Crystal record: MgPbZnS3 (P3m1)

MgPbZnS3 was derived from MgCdZnS3 (P3m1; itself made from Mg2ZnO3 by substitution) by replacing Cd by Pb.

Method
Structure relaxed by PBEsol in the program VASP. Also run on that structure: the hybrid HSE03 (VASP). Relaxed separately: the machine-learned potential PET-MAD-S 1.6.

Computing times, on virtual CPUs of a shared server
Method | k-points | One run
PBEsol (VASP) | 8×8×3 | 50 s on 1 CPU
mBJ (VASP) | 8×8×3 | 9.6 min on 1 CPU
HSE03 (VASP) | 4×4×2 | 2.8 min on 2 CPUs
PET-MAD-S 1.6 | n/a | under 1 s on 1 CPU
One run is the wall time to compute the 6-atom cell from scratch, at fixed geometry with those k-points, plus any analysis of its bands, orbitals and charges, which differs between methods.

A machine-learned potential finds that this structure, once disturbed, distorts and gains at least 75 meV per atom. Spin-orbit coupling is left out of the properties listed below, though the crystal holds Pb. The formation energy's elemental references include the S8 molecule.

Structure
The crystal is trigonal (P3m1). Its primitive cell in JSON:
{"lattice_angstrom": [[3.7655, 0.0, 0.0], [-1.8828, 3.261, 0.0], [0.0, 0.0, 9.4795]], "species": ["Mg", "S", "S", "S", "Zn", "Pb"], "fractional": [[0.3333, 0.6667, 0.6837], [0.3333, 0.6667, 0.1252], [0.6667, 0.3333, 0.8397], [0.0, 0.0, 0.5333], [0.0, 0.0, 0.988], [0.6667, 0.3333, 0.3301]]}

Properties
Property | Method and value
Band gap (eV) | PBEsol gives 0.62, HSE03 gives 1.17
Formation energy (eV/atom) | PBEsol gives −0.809, PET-MAD-S 1.6 gives −0.983
Volume per atom (Å³) | PBEsol gives 19.40, PET-MAD-S 1.6 gives 19.94
Bulk modulus (GPa) | PET-MAD-S 1.6 gives 75
Harmonic-mean electron mass (m_e) | PBEsol gives 0.278
Harmonic-mean hole mass (m_e) | PBEsol gives 0.38

In PBEsol the gap is indirect; the valence edge is mainly S p. mBJ in the program VASP disagrees on the band gap, giving 1.59 eV.

Stability
At 0 K, PET-MAD-S 1.6 finds no imaginary vibration in a supercell of 24 atoms.